Relaxed structures: MgCd2SeTe2

In MgCd2SeTe2, one Cd atom in 10 (next to 2 Se and 2 Te) was replaced by Al or Hg. All runs used one cell of 30 atoms, in which the atoms and the lattice relaxed.

Al substituting for Cd (next to 2 Se and 2 Te) in MgCd2SeTe2 (Imm2), 1 in 10, relaxed in r2SCAN:
30
Lattice="-9.1157 -4.4989 0 4.5562 -8.9945 0 -6.836 2.2478 9.4307" pbc="T T T"
Te -2.28 -8.995 1.391
Te -6.863 -4.462 1.374
Te -2.253 -4.534 1.374
Te -6.812 -8.972 1.469
Te 2.252 -9.019 1.469
Cd -6.838 -11.245 3.146
Cd -6.865 -6.677 3.124
Cd -2.282 -6.746 3.119
Cd -6.835 -2.25 3.119
Cd -2.251 -2.319 3.124
Te -0.016 -6.804 4.802
Te -9.116 -6.748 4.821
Te -9.1 -2.193 4.802
Te -4.566 -6.605 4.875
Te -4.55 -2.391 4.875
Cd -9.129 -9.031 6.491
Cd -4.566 -8.954 6.524
Cd -9.103 -4.464 6.491
Al -4.558 -4.498 6.502
Cd -4.55 -0.042 6.524
Se -6.643 -4.491 7.816
Se -2.474 -4.506 7.816
Se -6.844 -8.991 7.934
Se -11.388 -4.504 7.934
Se -6.836 -0.001 7.938
Mg -2.346 -6.755 9.244
Mg -11.422 -6.748 9.232
Mg -6.81 -6.747 9.232
Mg -11.394 -2.25 9.232
Mg -6.771 -2.241 9.244

Al substituting for Cd (next to 2 Se and 2 Te) in MgCd2SeTe2 (Imm2), 1 in 10, relaxed in PBEsol:
30
Lattice="-9.0339 -4.4738 0 4.5148 -8.9433 0 -6.7744 2.2348 9.3575" pbc="T T T"
Te -2.26 -8.945 1.416
Te -2.234 -4.505 1.386
Te -6.801 -4.441 1.386
Te 2.23 -8.965 1.475
Te -6.75 -8.924 1.475
Cd -6.777 -11.182 3.127
Cd -2.258 -6.703 3.105
Cd -6.803 -6.645 3.103
Cd -2.232 -2.301 3.103
Cd -6.776 -2.243 3.105
Te -0.012 -6.767 4.767
Te -9.034 -6.71 4.781
Te -4.526 -6.581 4.823
Te -4.509 -2.365 4.823
Te -9.023 -2.179 4.767
Cd -9.042 -8.981 6.422
Al -4.517 -4.473 6.441
Cd -9.027 -4.439 6.422
Cd -4.529 -8.899 6.465
Cd -4.506 -0.047 6.465
Se -6.609 -4.465 7.744
Se -2.426 -4.481 7.744
Se -6.789 -8.938 7.861
Se -11.279 -4.482 7.861
Se -6.775 -0.001 7.859
Mg -11.312 -6.716 9.163
Mg -6.757 -6.704 9.163
Mg -2.323 -6.716 9.17
Mg -11.292 -2.238 9.16
Mg -6.712 -2.23 9.17

Hg substituting for Cd (next to 2 Se and 2 Te) in MgCd2SeTe2 (Imm2), 1 in 10, relaxed in r2SCAN:
30
Lattice="-9.0566 -4.5191 0 4.5283 -9.0382 0 -6.7925 2.2596 9.4731" pbc="T T T"
Te -6.792 -9.041 1.442
Te -2.264 -9.038 1.434
Te 2.264 -9.036 1.442
Te -6.795 -4.519 1.441
Te -2.261 -4.519 1.441
Cd -6.792 -11.298 3.133
Cd -6.803 -6.779 3.127
Cd -2.255 -6.78 3.123
Cd -6.802 -2.258 3.123
Cd -2.254 -2.259 3.127
Te -9.057 -6.779 4.828
Te -4.527 -6.809 4.809
Te 0 -6.775 4.825
Te -9.057 -2.263 4.825
Te -4.529 -2.229 4.809
Hg -4.528 -4.519 6.431
Cd -4.527 -9.051 6.519
Cd -9.058 -9.037 6.512
Cd -9.055 -4.52 6.512
Cd -4.53 0.013 6.519
Se -11.313 -9.037 7.98
Se -6.79 -9.041 7.98
Se -11.323 -4.517 7.98
Se -6.8 -4.52 7.98
Se -6.792 0 7.984
Mg -11.326 -6.78 9.287
Mg -6.788 -6.778 9.287
Mg -2.269 -6.773 9.289
Mg -11.321 -2.26 9.297
Mg -6.788 -2.265 9.289

Hg substituting for Cd (next to 2 Se and 2 Te) in MgCd2SeTe2 (Imm2), 1 in 10, relaxed in PBEsol:
30
Lattice="-8.9773 -4.4944 0 4.4887 -8.9889 0 -6.733 2.2472 9.3891" pbc="T T T"
Te -2.244 -8.989 1.441
Te -6.736 -4.495 1.449
Te -2.242 -4.494 1.449
Te -6.733 -8.991 1.45
Te 2.244 -8.986 1.45
Cd -6.733 -11.236 3.112
Cd -6.741 -6.742 3.106
Cd -2.237 -6.743 3.102
Cd -6.74 -2.246 3.102
Cd -2.236 -2.247 3.106
Te -4.488 -6.769 4.768
Te -8.977 -6.742 4.785
Te 0 -6.738 4.781
Te -8.977 -2.251 4.781
Te -4.49 -2.22 4.768
Cd -8.977 -8.988 6.443
Cd -4.487 -9.001 6.447
Cd -8.978 -4.496 6.443
Hg -4.489 -4.494 6.378
Cd -4.491 0.012 6.447
Se -11.214 -8.988 7.893
Se -6.73 -8.991 7.894
Se -11.225 -4.492 7.894
Se -6.74 -4.495 7.893
Se -6.733 0 7.897
Mg -11.226 -6.742 9.203
Mg -6.728 -6.741 9.203
Mg -2.248 -6.737 9.206
Mg -6.729 -2.252 9.206
Mg -11.222 -2.247 9.212
